Monoclinic Y2Pd3AuZn10 from first principles

This crystal was built from YAu2Zn5 (Immm) by replacing 75% of the Au by Pd in an ordered pattern.

PBEsol: plane-wave DFT (GPAW), gave the structure
PET-MAD-S 1.6: machine-learned potential, relaxed for itself

Computing times, on virtual CPUs of a shared Intel Xeon server
Method | k-points | One run
PBEsol (GPAW) | 5×5×5 | 10 min on 8 CPUs
PET-MAD-S 1.6 | n/a | under 1 s on 1 CPU
One run is the wall time to compute the 16-atom cell from scratch, at fixed geometry with those k-points, plus any analysis of its bands, orbitals and charges, which differs between methods.

The density of states is a broadened average over interpolated bands, and can be 20% or more from the value at the Fermi level itself.

The crystal is monoclinic (Cm). Its primitive cell in extended XYZ format, in Å:
16
Lattice="1.7667 -3.8297 4.9565 1.7667 3.8297 4.9565 -7.0298 0 -0.0131" pbc="T T T"
Zn -1.752 0 4.934
Zn 1.764 0 4.96
Zn 0.015 -1.414 3.521
Zn -3.522 -1.573 3.641
Zn -3.445 1.578 6.25
Zn -0.045 1.491 6.345
Zn -3.522 1.573 3.641
Zn 0.015 1.414 3.521
Zn -0.045 -1.491 6.345
Zn -3.445 -1.578 6.25
Y -0.004 0 0.133
Y 0.021 0 9.831
Pd -1.902 0 2.378
Pd -5.115 0 2.399
Pd -1.856 0 7.504
Au 1.898 0 7.561

Method | Formation energy (eV/atom) | Volume per atom (Å³) | Density of states within 0.4 eV of E_F (states/eV per atom)
PBEsol | −0.401 | 16.67 | 0.39
PET-MAD-S 1.6 | −0.436 | 17.10 | n/a

It has no band gap in PBEsol.

At 0 K, PET-MAD-S 1.6 finds it unstable, with imaginary vibration at the zone centre (down to 31i cm⁻¹).